Computed properties of Li2TlBiO4 (I-42m)

Li2TlBiO4 was derived from Li2TlAsS4 (I-42m) by replacing S by O, then replacing As by Bi.

Method
Our DFT code relaxed the cell in r2SCAN, with our DFT code's soft PAW datasets, plane waves to 500 eV, Gaussian smearing of 0.02 eV. A copy was also relaxed with the hybrid HSE06 (VASP) and PBEsol (our DFT code).

Computing times, on virtual CPUs of a shared AMD EPYC server
Method | k-points | One run
r2SCAN (our DFT code) | 6×6×6 | 41 s on 1 CPU
PBEsol (our DFT code) | 6×6×6 | 18 s on 1 CPU
r2SCAN+D4 (our DFT code) | 6×6×6 | 16 s on 1 CPU
HSE06 (VASP) | 3×3×3 | not given
HISS+SOC (our DFT code) | 3×3×3 | 3.3 min on 1 CPU
RPA@r2SCAN (VASP) | n/a | not given
One run is the wall time to compute the 8-atom cell from scratch, at fixed geometry with those k-points, plus any analysis of its bands, orbitals and charges, which differs between methods. Semilocal runs correct the energies, forces and stresses of HSE06 (VASP) and HISS+SOC (our DFT code) for a coarse k-mesh, and a single run's time leaves them out. The RPA's time for a cell covers about twenty starts of its program, on the primitive cell and several k-meshes, which count as one run.

Spin-orbit coupling is left out of the properties listed below, though the crystal holds Bi and Tl. The HSE06 k-mesh is coarse, which can put its gap about 0.05 eV off.

Structure
{"space_group": "I-42m (No. 121)", "abc_angstrom": [5.34, 5.34, 7.371], "angles": [90, 90, 90], "sites": [["Li", "4d", 0, 0.5, 0.25], ["O", "8i", 0.2572, 0.2572, 0.3425], ["Bi", "2b", 0, 0, 0.5], ["Tl", "2a", 0, 0, 0]]}

Stability
At 0 K, r2SCAN finds no imaginary vibration at the zone centre, though PBEsol finds almost no stiffness against one strain. The RPA's numerical error is about 5 meV per atom in a crystal with a clear gap and 15 in one without, or at times three times that, so it doesn't resolve smaller differences. In RPA@r2SCAN (VASP), at the r2SCAN geometry, this crystal's formation energy from the elements is −1.384 eV/atom.

Properties
Property | Method and value
Band gap (eV) | r2SCAN gives 1.39, HSE06 gives 2.16, PBEsol gives 1.11
Formation energy (eV/atom) | r2SCAN gives −1.360, HSE06 gives −1.251, PBEsol gives −1.307
Volume per atom (Å³) | r2SCAN gives 13.14, HSE06 gives 13.25, PBEsol gives 12.96
Mean static permittivity | r2SCAN gives 22.8, PBEsol gives 23.6
Harmonic-mean electron mass (m_e) | r2SCAN gives 0.852, HSE06 gives 0.790, PBEsol gives 0.847
Harmonic-mean hole mass (m_e) | r2SCAN gives 0.91, HSE06 gives 0.97, PBEsol gives 0.80

In r2SCAN the gap is indirect; the valence edge is mainly O p and Bi s; the conduction edge is mainly O p and Tl s. GAM in the program VASP disagrees on the harmonic-mean hole mass, giving 1.83 m_e. The cohesive energies that follow leave out zero-point motion and spin-orbit coupling. Auxiliary-field quantum Monte Carlo (AFQMC, in our DFT code with VASP) gives a cohesive energy of 3.77 ± 0.08 eV/atom at the r2SCAN geometry, while PBEsol gives 4.07, r2SCAN gives 3.70, Hartree-Fock gives 1.65 and the RPA on Hartree-Fock's orbitals gives 3.22.